Relaxed structures: In4GaAl3Sb8

One point defect at a time was put into In4GaAl3Sb8: In-on-Al antisite (site 1 of 2); Al-on-In antisite. The perfect cell has 32 atoms. Its lattice was held, and the atoms relaxed.

In4GaAl3Sb8 (Fmm2), relaxed in r2SCAN (VASP):
{"group": "Fmm2", "cell": {"a": 8.985, "b": 8.985, "c": 25.491}, "sites": [["Al", "4a", 0, 0, 0.2498], ["Al", "4a", 0, 0, 0.5], ["Al", "4a", 0, 0, 0.7502], ["Ga", "4a", 0, 0, 0], ["In", "8b", 0.25, 0.25, 0.1249], ["In", "8b", 0.25, 0.25, 0.3751], ["Sb", "8c", 0, 0.2492, 0.9418], ["Sb", "8c", 0, 0.2496, 0.6916], ["Sb", "8d", 0.2492, 0, 0.0582], ["Sb", "8d", 0.2496, 0, 0.3084]]}

In4GaAl3Sb8 (started in Fmm2), relaxed in PBEsol (VASP) (doubtful: it relaxed to a cell whose proportions differ from the given one's by over 8%):
{"group": "I-42m", "cell": {"a": 6.332, "c": 25.346}, "sites": [["Al", "2a", 0, 0, 0], ["Al", "4e", 0, 0, 0.2502], ["Ga", "2b", 0, 0, 0.5], ["In", "8h", 0, 0.5, 0.1248], ["Sb", "8i", 0.2489, 0.2489, 0.5583], ["Sb", "8i", 0.2495, 0.2495, 0.8086]]}

A neutral In-on-Al antisite (site 1 of 2) in In4GaAl3Sb8 (Fmm2), 32-atom cell, relaxed in r2SCAN (VASP):
32
Lattice="-6.3531 -6.3531 0 6.3531 -6.3531 0 3.1765 -3.1765 12.7454" pbc="T T T"
Ga 0 -6.353 0.005
In 3.177 -3.177 0.004
Sb 1.581 -11.125 1.475
Sb 4.772 -7.934 1.475
Sb -1.522 -7.875 1.564
Sb 1.522 -4.831 1.564
In 0.03 -9.539 3.203
In 3.186 -6.383 3.203
In -3.186 -6.324 3.203
In -0.03 -3.167 3.203
Sb 1.611 -7.964 4.908
Sb 4.766 -4.766 4.883
Sb -1.611 -4.742 4.908
Sb 1.587 -1.587 4.883
Al 0 -6.353 6.331
Al 3.177 -9.53 6.42
Al 6.353 -6.353 6.373
Al 3.177 -3.177 6.365
Sb -1.575 -7.928 7.823
Sb 1.575 -4.778 7.823
Sb 1.58 -11.126 7.877
Sb 4.773 -7.933 7.877
In 3.205 -12.707 9.542
In 6.354 -9.558 9.542
In -0.001 -9.501 9.542
In 3.148 -6.352 9.542
Sb 8.008 -8.008 11.188
Sb 4.698 -4.698 11.188
Sb 4.759 -11.112 11.264
Sb 1.594 -7.947 11.264
Al 0 -6.353 12.743
Ga 3.177 -3.177 12.74

A neutral In-on-Al antisite (site 1 of 2) in In4GaAl3Sb8 (Fmm2), 32-atom cell, relaxed in PBEsol (VASP) (doubtful: it relaxed to a cell whose proportions differ from the given one's by over 8%):
32
Lattice="-6.3317 -6.3317 0 6.3317 -6.3317 0 3.1658 -3.1658 12.6732" pbc="T T T"
Ga 0 -6.332 0.006
In 3.166 -3.166 0.002
Sb 1.574 -11.09 1.468
Sb 4.758 -7.905 1.468
Sb -1.518 -7.85 1.556
Sb 1.518 -4.814 1.556
In 0.029 -9.508 3.184
In 3.176 -6.36 3.184
In -3.176 -6.303 3.184
In -0.029 -3.155 3.184
Sb 1.607 -7.939 4.875
Sb -1.607 -4.724 4.875
Sb 4.749 -4.749 4.852
Sb 1.583 -1.583 4.852
Al 0 -6.332 6.29
Al 6.332 -6.332 6.335
Al 3.166 -3.166 6.333
Al 3.166 -9.498 6.388
Sb 1.573 -11.09 7.837
Sb -1.568 -7.9 7.783
Sb 4.759 -7.905 7.837
Sb 1.568 -4.763 7.783
In 3.195 -12.664 9.489
In 0 -9.469 9.489
In 6.332 -9.526 9.489
In 3.137 -6.331 9.489
Sb 7.981 -7.981 11.124
Sb 4.683 -4.683 11.124
Sb 4.741 -11.072 11.199
Sb 1.591 -7.923 11.199
Al 0 -6.332 12.672
Ga 3.166 -3.166 12.668

A neutral Al-on-In antisite in In4GaAl3Sb8 (Fmm2), 32-atom cell, relaxed in r2SCAN (VASP):
32
Lattice="-6.3531 -6.3531 0 6.3531 -6.3531 0 3.1765 -3.1765 12.7454" pbc="T T T"
Al 3.175 -9.507 0.023
Ga 0.027 -6.359 0.024
Ga 6.327 -6.348 0.024
Al 3.178 -3.199 0.023
Sb 1.582 -11.121 1.486
Sb -1.582 -7.938 1.486
Sb 4.708 -7.877 1.561
Sb 1.645 -4.83 1.561
In 0 -9.53 3.186
In -3.177 -6.353 3.184
Al 3.177 -6.353 3.181
In 0 -3.177 3.181
Sb 1.651 -7.883 4.802
Sb 4.702 -4.823 4.802
Sb -1.591 -4.763 4.889
Sb 1.591 -1.59 4.889
Al 0.024 -6.359 6.346
Al 6.329 -6.347 6.346
Al 3.17 -9.505 6.353
Al 3.183 -3.201 6.353
Sb 1.559 -11.093 7.839
Sb -1.559 -7.966 7.839
Sb 4.766 -7.938 7.859
Sb 1.588 -4.768 7.859
In 3.177 -12.706 9.511
In 0 -9.53 9.612
In 6.353 -9.53 9.563
In 3.177 -6.353 9.565
Sb 1.6 -14.289 11.247
Sb 4.753 -11.123 11.247
Sb 1.611 -7.932 11.3
Sb 4.742 -4.775 11.3

A neutral Al-on-In antisite in In4GaAl3Sb8 (Fmm2), 32-atom cell, relaxed in PBEsol (VASP) (doubtful: it relaxed to a cell whose proportions differ from the given one's by over 8%):
32
Lattice="-6.3317 -6.3317 0 6.3317 -6.3317 0 3.1658 -3.1658 12.6732" pbc="T T T"
Al 3.164 -9.476 0.022
Ga 0.027 -6.336 0.022
Ga 6.305 -6.327 0.022
Al 3.168 -3.188 0.022
Sb 1.574 -11.086 1.478
Sb -1.574 -7.909 1.478
Sb 4.698 -7.85 1.55
Sb 1.634 -4.813 1.55
In 0 -9.498 3.167
In -3.166 -6.332 3.164
Al 3.166 -6.332 3.161
In 0 -3.166 3.162
Sb 1.644 -7.86 4.773
Sb 4.688 -4.803 4.773
Sb -4.745 -7.917 4.857
Sb -1.587 -4.747 4.857
Al 3.158 -9.474 6.32
Al 0.024 -6.339 6.309
Al 6.308 -6.325 6.309
Al 3.173 -3.189 6.32
Sb 1.554 -11.057 7.801
Sb -1.554 -7.938 7.801
Sb 4.75 -7.91 7.819
Sb 1.582 -4.753 7.819
In 3.166 -12.663 9.458
In 6.332 -9.498 9.509
In 3.166 -6.332 9.513
In 0 -9.498 9.559
Sb 1.597 -14.243 11.18
Sb 4.735 -11.084 11.18
Sb 1.607 -7.908 11.233
Sb 4.724 -4.756 11.233
